Relaxed structures: Mg7InSn2

Films of Mg7InSn2 with (100) faces were cut to different thicknesses. Each has the bulk's composition, and bare surfaces. Indices refer to the conventional cell of the ordered crystal (I4/mmm). The in-plane lattice was held at the bulk's, and all atoms relaxed.

Mg7InSn2 (I4/mmm), relaxed in r2SCAN+D3(BJ):
{"group": "I4/mmm", "cell": {"a": 4.782, "c": 20.847}, "sites": [["In", "2b", 0, 0, 0.5], ["Mg", "2a", 0, 0, 0], ["Mg", "4d", 0, 0.5, 0.25], ["Mg", "8g", 0, 0.5, 0.0892], ["Sn", "4e", 0, 0, 0.1699]]}

The (100) surface of Mg7InSn2 (I4/mmm), 4.8 Å film, relaxed in r2SCAN:
20
Lattice="21.0056 0 0 0 4.816 0 0 0 15.3983" pbc="T T F"
In 0 2.408 5.525
Mg 1.62 0 5.932
Mg 19.386 0 5.932
Mg 10.503 2.408 6.593
Mg 5.657 0 6.754
Mg 15.348 0 6.754
Sn 7.249 2.408 6.957
Sn 13.757 2.408 6.957
Mg 8.823 0 7.423
Mg 12.182 0 7.423
Mg 1.68 2.408 7.975
Mg 19.326 2.408 7.975
Sn 3.254 0 8.441
Sn 17.752 0 8.441
Mg 4.846 2.408 8.644
Mg 16.16 2.408 8.644
Mg 0 0 8.805
Mg 8.883 2.408 9.466
Mg 12.122 2.408 9.466
In 10.503 0 9.873

The (100) surface of Mg7InSn2 (I4/mmm), 4.8 Å film, relaxed in PBEsol:
20
Lattice="21.0265 0 0 0 4.7967 0 0 0 15.3983" pbc="T T F"
In 0 2.398 5.502
Mg 1.643 0 5.922
Mg 19.383 0 5.922
Mg 10.513 2.398 6.533
Mg 5.654 0 6.757
Mg 15.372 0 6.757
Sn 7.274 2.398 6.948
Sn 13.753 2.398 6.948
Mg 8.844 0 7.435
Mg 12.182 0 7.435
Mg 1.669 2.398 7.963
Mg 19.358 2.398 7.963
Sn 3.239 0 8.45
Sn 17.787 0 8.45
Mg 4.859 2.398 8.641
Mg 16.168 2.398 8.641
Mg 0 0 8.866
Mg 8.87 2.398 9.476
Mg 12.157 2.398 9.476
In 10.513 0 9.897

The (100) surface of Mg7InSn2 (I4/mmm), 4.8 Å film, relaxed in r2SCAN+D3(BJ):
20
Lattice="20.849 0 0 0 4.7818 0 0 0 15.3983" pbc="T T F"
In 0 2.391 5.539
Mg 1.628 0 5.956
Mg 19.221 0 5.956
Mg 10.424 2.391 6.526
Mg 5.585 0 6.724
Mg 15.264 0 6.724
Sn 7.19 2.391 6.92
Sn 13.659 2.391 6.92
Mg 8.765 0 7.392
Mg 12.084 0 7.392
Mg 1.66 2.391 8.006
Mg 19.189 2.391 8.006
Sn 3.235 0 8.478
Sn 17.614 0 8.478
Mg 4.84 2.391 8.675
Mg 16.009 2.391 8.675
Mg 0 0 8.872
Mg 8.797 2.391 9.442
Mg 12.052 2.391 9.442
In 10.424 0 9.86

The (100) surface of Mg7InSn2 (I4/mmm), 7.2 Å film, relaxed in r2SCAN:
30
Lattice="21.0056 0 0 0 4.816 0 0 0 17.7966" pbc="T T F"
Sn 7.052 2.408 6.296
Sn 13.953 2.408 6.296
Mg 1.815 0 6.406
Mg 19.191 0 6.406
Mg 5.375 0 6.503
Mg 15.63 0 6.503
Mg 10.503 2.408 6.484
Mg 8.605 0 6.563
Mg 12.4 0 6.563
In 0 2.408 6.608
Mg 0 0 8.898
Sn 3.639 0 8.898
In 10.503 0 8.898
Sn 17.366 0 8.898
Mg 1.995 2.408 8.898
Mg 5.424 2.408 8.898
Mg 8.487 2.408 8.898
Mg 12.519 2.408 8.898
Mg 15.581 2.408 8.898
Mg 19.01 2.408 8.898
Mg 8.605 0 11.234
Mg 12.4 0 11.234
In 0 2.408 11.189
Mg 5.375 0 11.294
Mg 15.63 0 11.294
Mg 10.503 2.408 11.312
Mg 1.815 0 11.391
Mg 19.191 0 11.391
Sn 7.052 2.408 11.501
Sn 13.953 2.408 11.501

The (100) surface of Mg7InSn2 (I4/mmm), 7.2 Å film, relaxed in PBEsol:
30
Lattice="21.0265 0 0 0 4.7967 0 0 0 17.7966" pbc="T T F"
Sn 7.052 2.398 6.288
Sn 13.974 2.398 6.288
Mg 1.857 0 6.416
Mg 19.17 0 6.416
Mg 5.361 0 6.497
Mg 15.665 0 6.497
Mg 10.513 2.398 6.453
Mg 8.601 0 6.597
Mg 12.426 0 6.597
In 0 2.398 6.646
Mg 0 0 8.898
Sn 3.651 0 8.898
In 10.513 0 8.898
Sn 17.375 0 8.898
Mg 2.026 2.398 8.898
Mg 5.455 2.398 8.898
Mg 8.49 2.398 8.898
Mg 12.536 2.398 8.898
Mg 15.571 2.398 8.898
Mg 19 2.398 8.898
Mg 8.601 0 11.2
Mg 12.426 0 11.2
In 0 2.398 11.151
Mg 5.361 0 11.299
Mg 15.665 0 11.299
Mg 10.513 2.398 11.343
Mg 1.857 0 11.38
Mg 19.17 0 11.38
Sn 7.052 2.398 11.508
Sn 13.974 2.398 11.508

The (100) surface of Mg7InSn2 (I4/mmm), 7.2 Å film, relaxed in r2SCAN+D3(BJ):
30
Lattice="20.849 0 0 0 4.7818 0 0 0 17.7966" pbc="T T F"
Sn 6.991 2.391 6.298
Sn 13.858 2.391 6.298
Mg 1.812 0 6.399
Mg 19.037 0 6.399
Mg 5.306 0 6.491
Mg 15.543 0 6.491
Mg 10.424 2.391 6.481
Mg 8.532 0 6.58
Mg 12.317 0 6.58
In 0 2.391 6.603
Mg 0 0 8.898
Sn 3.606 0 8.898
In 10.424 0 8.898
Sn 17.243 0 8.898
Mg 1.969 2.391 8.898
Mg 5.383 2.391 8.898
Mg 8.425 2.391 8.898
Mg 12.424 2.391 8.898
Mg 15.466 2.391 8.898
Mg 18.88 2.391 8.898
Mg 8.532 0 11.216
Mg 12.317 0 11.216
In 0 2.391 11.194
Mg 5.306 0 11.305
Mg 15.543 0 11.305
Mg 10.424 2.391 11.315
Mg 1.812 0 11.398
Mg 19.037 0 11.398
Sn 6.991 2.391 11.498
Sn 13.858 2.391 11.498

The (100) surface of Mg7InSn2 (I4/mmm), 9.6 Å film, relaxed in r2SCAN:
40
Lattice="21.0056 0 0 0 4.816 0 0 0 20.1948" pbc="T T F"
Mg 10.503 2.408 5.707
Mg 1.674 0 6.391
Mg 19.332 0 6.391
In 0 2.408 6.539
Sn 7.295 2.408 6.459
Sn 13.711 2.408 6.459
Mg 5.77 0 6.683
Mg 8.962 0 6.739
Mg 12.044 0 6.739
Mg 15.235 0 6.683
Sn 3.683 0 8.655
Sn 17.323 0 8.655
Mg 2.058 2.408 8.718
Mg 18.947 2.408 8.718
Mg 0 0 8.856
Mg 5.419 2.408 8.873
Mg 15.586 2.408 8.873
Mg 8.659 2.408 8.996
Mg 12.347 2.408 8.996
In 10.503 0 9.325
In 0 2.408 10.869
Mg 1.844 0 11.198
Mg 19.162 0 11.198
Mg 5.084 0 11.321
Mg 15.922 0 11.321
Mg 10.503 2.408 11.338
Mg 8.444 0 11.477
Mg 12.561 0 11.477
Sn 6.82 2.408 11.54
Sn 14.185 2.408 11.54
Mg 1.541 2.408 13.456
Mg 4.732 2.408 13.512
Mg 16.273 2.408 13.512
Mg 19.465 2.408 13.456
Sn 3.208 0 13.736
In 10.503 0 13.656
Sn 17.797 0 13.736
Mg 8.829 2.408 13.804
Mg 12.177 2.408 13.804
Mg 0 0 14.487

The (100) surface of Mg7InSn2 (I4/mmm), 9.6 Å film, relaxed in PBEsol:
40
Lattice="21.0265 0 0 0 4.7967 0 0 0 20.1948" pbc="T T F"
Mg 10.513 2.398 5.82
Mg 1.722 0 6.426
Mg 19.305 0 6.426
Sn 7.277 2.398 6.439
Sn 13.749 2.398 6.439
In 0 2.398 6.62
Mg 5.737 0 6.695
Mg 15.29 0 6.695
Mg 8.941 0 6.762
Mg 12.085 0 6.762
Sn 3.677 0 8.692
Sn 17.35 0 8.692
Mg 2.081 2.398 8.784
Mg 18.946 2.398 8.784
Mg 0 0 8.877
Mg 5.423 2.398 8.871
Mg 15.603 2.398 8.871
Mg 8.652 2.398 8.971
Mg 12.374 2.398 8.971
In 10.513 0 9.31
In 0 2.398 10.885
Mg 1.861 0 11.223
Mg 19.166 0 11.223
Mg 5.09 0 11.324
Mg 15.936 0 11.324
Mg 10.513 2.398 11.318
Mg 8.432 0 11.411
Mg 12.594 0 11.411
Sn 6.837 2.398 11.503
Sn 14.19 2.398 11.503
Mg 1.572 2.398 13.433
Mg 19.455 2.398 13.433
Mg 4.776 2.398 13.5
Mg 16.25 2.398 13.5
In 10.513 0 13.575
Sn 3.236 0 13.756
Sn 17.791 0 13.756
Mg 8.792 2.398 13.769
Mg 12.235 2.398 13.769
Mg 0 0 14.374

The (100) surface of Mg7InSn2 (I4/mmm), 9.6 Å film, relaxed in r2SCAN+D3(BJ):
40
Lattice="20.849 0 0 0 4.7818 0 0 0 20.1948" pbc="T T F"
Mg 10.424 2.391 5.729
Mg 1.677 0 6.389
Mg 19.172 0 6.389
In 0 2.391 6.534
Sn 7.229 2.391 6.465
Sn 13.62 2.391 6.465
Mg 5.7 0 6.679
Mg 15.149 0 6.679
Mg 8.886 0 6.759
Mg 11.963 0 6.759
Sn 3.647 0 8.671
Sn 17.202 0 8.671
Mg 2.033 2.391 8.725
Mg 18.816 2.391 8.725
Mg 0 0 8.848
Mg 5.379 2.391 8.879
Mg 15.47 2.391 8.879
Mg 8.599 2.391 8.998
Mg 12.25 2.391 8.998
In 10.424 0 9.325
In 0 2.391 10.87
Mg 1.826 0 11.197
Mg 19.023 0 11.197
Mg 5.045 0 11.316
Mg 15.804 0 11.316
Mg 10.424 2.391 11.346
Mg 8.391 0 11.47
Mg 12.458 0 11.47
Sn 6.778 2.391 11.524
Sn 14.071 2.391 11.524
Mg 1.539 2.391 13.436
Mg 19.31 2.391 13.436
Mg 4.724 2.391 13.516
Mg 16.125 2.391 13.516
Sn 3.196 0 13.73
In 10.424 0 13.661
Sn 17.653 0 13.73
Mg 8.748 2.391 13.806
Mg 12.101 2.391 13.806
Mg 0 0 14.466
